Relaxed structures: Ge2Si

One point defect at a time was put into strained Ge2Si: Si vacancy (site 2 of 2); Si-on-Ge antisite (next to 3 Ge and 1 Si). The perfect cell has 24 atoms. Its lattice was held, and the atoms relaxed.

A neutral Si vacancy (site 2 of 2) in Ge2Si (P3m1), under +4.5% of biaxial strain in the (0001) plane ({111} on the underlying cubic axes), 24-atom cell, relaxed in PBEsol (GPAW):
{"group": "P3m1", "cell": {"a": 8.276, "c": 9.517}, "sites": [["Ge", "1a", 0, 0, 0.9318], ["Ge", "1b", "1/3", "2/3", 0.0843], ["Ge", "1b", "1/3", "2/3", 0.3492], ["Ge", "1c", "2/3", "1/3", 0.6658], ["Ge", "3d", 0.1696, 0.3392, 0.6829], ["Ge", "3d", 0.3187, 0.1594, 0.0705], ["Ge", "3d", 0.3272, 0.1636, 0.3358], ["Ge", "3d", 0.5016, 0.0032, 0.0052], ["Si", "1c", "2/3", "1/3", 0.4069], ["Si", "3d", 0.1644, 0.3288, 0.4259], ["Si", "3d", 0.5011, 0.0023, 0.7519]]}

A neutral Si-on-Ge antisite (next to 3 Ge and 1 Si) in Ge2Si (P3m1), under +4.5% of biaxial strain in the (0001) plane ({111} on the underlying cubic axes), 24-atom cell, relaxed in PBEsol (GPAW):
{"group": "P3m1", "cell": {"a": 8.276, "c": 9.517}, "sites": [["Ge", "1b", "1/3", "2/3", 0.0805], ["Ge", "1b", "1/3", "2/3", 0.341], ["Ge", "1c", "2/3", "1/3", 0.6686], ["Ge", "3d", 0, 0.5, 0.9992], ["Ge", "3d", 0.1664, 0.3328, 0.6706], ["Ge", "3d", 0.3289, 0.1645, 0.0787], ["Ge", "3d", 0.3325, 0.1663, 0.3391], ["Si", "1a", 0, 0, 0.7499], ["Si", "1a", 0, 0, 0.9986], ["Si", "1c", "2/3", "1/3", 0.4137], ["Si", "3d", 0, 0.5, 0.7455], ["Si", "3d", 0.1664, 0.3328, 0.4161]]}
